Relaxed structures: Zn2Ge2PAs3

In Zn2Ge2PAs3, one Ge atom in 8 was replaced by In or Bi. All runs used one cell of 32 atoms, in which the atoms and the lattice relaxed.

In substituting for Ge in Zn2Ge2PAs3 (C2), 1 in 8, relaxed in r2SCAN:
32
Lattice="-2.5077 5.611 5.0003 -2.5249 -5.6377 5.0216 12.5269 0.0189 0.0694" pbc="T T T"
Zn 10.713 0.001 0.727
As 2.533 1.361 1.3
In 6.836 -0.083 1.932
P 11.253 1.427 2.545
P 4.858 -1.493 2.565
Ge 9.44 -2.927 3.171
Ge 3.103 -0.107 3.174
Ge 9.432 2.787 3.197
As 1.155 -1.439 3.791
As 1.293 4.142 3.771
As 7.587 1.416 3.923
Zn -0.75 -0.012 4.277
Zn 5.582 -2.814 4.356
Zn 5.623 2.809 4.351
As 3.69 -4.222 4.943
As -2.424 4.18 5.008
As 9.972 -1.481 5.08
As 3.752 1.342 5.05
Zn 1.869 -2.792 5.707
Zn 1.844 2.756 5.729
Zn 8.151 0.013 5.822
As -0.058 1.302 6.21
As 6.247 -1.464 6.308
As 6.398 4.095 6.291
Ge -1.923 -2.907 6.919
Ge -1.917 2.716 6.912
Ge 4.345 -0.085 6.952
P 2.497 -1.428 7.549
P -3.721 1.341 7.575
Ge 0.633 -0.074 8.104
As 4.985 1.346 8.823
Zn -3.074 -0.023 9.381

In substituting for Ge in Zn2Ge2PAs3 (C2), 1 in 8, relaxed in PBEsol:
32
Lattice="-2.497 5.5918 4.9815 -2.5147 -5.6197 5.004 12.491 0.0194 0.0773" pbc="T T T"
Zn 10.686 0.002 0.731
As 2.537 1.357 1.287
In 6.82 -0.083 1.931
P 11.22 1.413 2.539
P 4.851 -1.498 2.557
Ge 9.411 -2.917 3.166
Ge 3.097 -0.108 3.166
Ge 9.404 2.775 3.191
As 1.146 -1.434 3.792
As 1.288 4.123 3.774
As 7.557 1.406 3.927
Zn 5.57 -2.803 4.342
Zn -0.752 -0.011 4.254
Zn 5.606 2.802 4.334
As 3.685 -4.197 4.935
As 3.746 1.349 5.036
As -2.411 4.177 4.987
As 9.943 -1.463 5.07
Zn 1.868 -2.778 5.693
Zn 1.843 2.742 5.716
Zn 8.13 0.015 5.818
As -0.049 1.292 6.176
As 6.24 -1.461 6.278
As 6.387 4.083 6.259
Ge -1.912 -2.899 6.895
Ge 4.338 -0.086 6.931
Ge -1.906 2.705 6.887
P 2.496 -1.434 7.526
P -3.705 1.327 7.551
Ge 0.637 -0.077 8.079
As 4.969 1.339 8.81
Zn -3.056 -0.022 9.345

Bi substituting for Ge in Zn2Ge2PAs3 (C2), 1 in 8, relaxed in r2SCAN:
32
Lattice="-2.531 5.6661 5.0452 -2.5422 -5.6694 5.0432 12.5501 0.0125 0.031" pbc="T T T"
Zn 10.759 0.013 0.702
As 2.523 1.374 1.315
Bi 6.902 -0.089 1.953
P 11.257 1.451 2.531
P 4.775 -1.568 2.595
Ge 9.475 -2.981 3.164
Ge 3.058 -0.103 3.191
Ge 9.469 2.851 3.201
As 1.124 -1.45 3.8
As 1.283 4.181 3.782
As 7.597 1.565 4.036
Zn -0.778 -0.004 4.295
Zn 5.544 2.837 4.321
Zn 5.616 -2.835 4.378
As 3.655 -4.194 4.866
As 9.971 -1.496 5.059
As 3.72 1.344 5.065
As -2.419 4.24 5.062
Zn 1.821 -2.792 5.733
Zn 1.811 2.775 5.734
Zn 8.169 0.01 5.845
As -0.097 1.327 6.232
As 6.496 4.014 6.235
As 6.243 -1.452 6.326
Ge -1.953 -2.912 6.952
Ge 4.334 -0.071 6.973
Ge -1.944 2.751 6.96
P 2.468 -1.406 7.555
P -3.732 1.355 7.64
Ge 0.595 -0.069 8.107
As 4.979 1.363 8.848
Zn -3.081 0.002 9.453

Bi substituting for Ge in Zn2Ge2PAs3 (C2), 1 in 8, relaxed in PBEsol:
32
Lattice="-2.5155 5.651 5.0264 -2.5263 -5.6534 5.0237 12.5081 0.012 0.0488" pbc="T T T"
Zn 10.72 0.013 0.719
As 2.519 1.376 1.302
Bi 6.949 -0.088 1.982
P 11.211 1.429 2.544
P 4.809 -1.543 2.574
Ge 9.444 -2.978 3.162
Ge 3.065 -0.1 3.174
Ge 9.432 2.843 3.211
As 1.138 -1.454 3.796
As 1.273 4.16 3.782
As 7.54 1.594 4.09
Zn -0.753 -0.001 4.284
Zn 5.46 2.829 4.275
Zn 5.591 -2.824 4.363
As 3.654 -4.195 4.891
As 9.944 -1.473 5.048
As -2.402 4.244 5.042
As 3.697 1.342 5.059
Zn 1.826 -2.787 5.72
Zn 1.817 2.78 5.727
Zn 8.147 0.007 5.849
As -0.074 1.33 6.213
As 6.509 3.954 6.164
As 6.236 -1.456 6.301
Ge -1.95 -2.906 6.921
Ge -1.932 2.744 6.933
Ge 4.336 -0.07 6.962
P 2.462 -1.4 7.516
P -3.707 1.338 7.615
Ge 0.597 -0.071 8.093
As 4.962 1.36 8.847
Zn -3.051 0.006 9.419
